Relaxed structures: SmCuSi

Films of SmCuSi with (11-20) faces were cut to different thicknesses. Each has the bulk's composition, and bare surfaces. The in-plane lattice was held at the bulk's, and all atoms relaxed.

SmCuSi (P63/mmc), spin-polarized, relaxed in PBEsol (VASP):
{"group": "P6_3/mmc", "cell": {"a": 4.095, "c": 8.1}, "sites": [["Cu", "2c", "1/3", "2/3", 0.25], ["Si", "2d", "1/3", "2/3", 0.75], ["Sm", "2a", 0, 0, 0]]}

SmCuSi (P63/mmc), spin-polarized, relaxed in r2SCAN (our DFT code):
{"group": "P6_3/mmc", "cell": {"a": 4.093, "c": 8.539}, "sites": [["Cu", "2c", "1/3", "2/3", 0.25], ["Si", "2d", "1/3", "2/3", 0.75], ["Sm", "2a", 0, 0, 0]]}

The (11-20) surface of SmCuSi (P63/mmc), 4.1 Å film, spin-polarized, relaxed in PBEsol (VASP):
12
Lattice="8.0996 0 0 0 7.0932 0 0 0 15.0438" pbc="T T F"
Si 2.025 1.253 6.524
Sm 0 3.547 6.541
Sm 4.05 3.547 6.541
Si 6.075 5.84 6.524
Cu 6.075 1.03 6.614
Cu 2.025 6.063 6.614
Cu 2.025 2.516 8.43
Cu 6.075 4.577 8.43
Sm 0 0 8.503
Sm 4.05 0 8.503
Si 6.075 2.293 8.52
Si 2.025 4.8 8.52
